Crystal record: CaCdS2O8 (Amm2)

The starting structure is that of CaSO4 (Cmcm), with half of the Ca replaced by Cd in one ordered arrangement.

How was it computed?
Structure relaxed by PBEsol in the program Quantum ESPRESSO. Also run on that structure: the hybrid HSE06@PBE (GPAW). Relaxed separately: the machine-learned potential SevenNet-l3i5.

Computing times, on virtual CPUs of a shared server
Method | k-points | One run
PBEsol (Quantum ESPRESSO) | 4×6×6 | 1.7 min on 4 CPUs
HSE06@PBE (GPAW) | 2×3×3 | not given
SevenNet-l3i5 | n/a | under 1 s on 1 CPU
One run is the wall time to compute the 12-atom cell from scratch, at fixed geometry with those k-points, plus any analysis of its bands, orbitals and charges, which differs between methods.

The HSE06@PBE k-mesh misses a band edge, which was reached by a step of 0.20 eV along the PBEsol bands. The formation energy's elemental references include the S8 molecule.

Where are the atoms?
The crystal is orthorhombic (Amm2). Its primitive cell in POSCAR format:
CaCdS2O8
1.0
6.9371 0 0
0 3.4556 3.1052
0 -3.4556 3.1052
O S Ca Cd
8 2 1 1
Direct
0 0.1865 0.8394
0.5 0.8139 0.1593
0 0.8394 0.1865
0.5 0.1593 0.8139
0.6704 0.6977 0.6977
0.1713 0.3 0.3
0.3296 0.6977 0.6977
0.8287 0.3 0.3
0 0.1567 0.1567
0.5 0.8447 0.8447
0.5 0.3492 0.3492
0 0.6548 0.6548

What does the calculation predict?
Property | Method and value
Band gap (eV) | PBEsol gives 3.49, HSE06@PBE gives 5.51
Formation energy (eV/atom) | PBEsol gives −1.883, SevenNet-l3i5 gives −1.777
Volume per atom (Å³) | PBEsol gives 12.41, SevenNet-l3i5 gives 13.03
Bulk modulus (GPa) | PBEsol gives 74, SevenNet-l3i5 gives 65

In PBEsol the gap is indirect; the valence edge is mainly O p; the conduction edge is mainly Cd s.

What is known of its stability?
At 0 K, PBEsol finds no imaginary vibration at the zone centre, though SevenNet-l3i5 finds it unstable, with imaginary vibration in a supercell of 48 atoms (down to 42i cm⁻¹).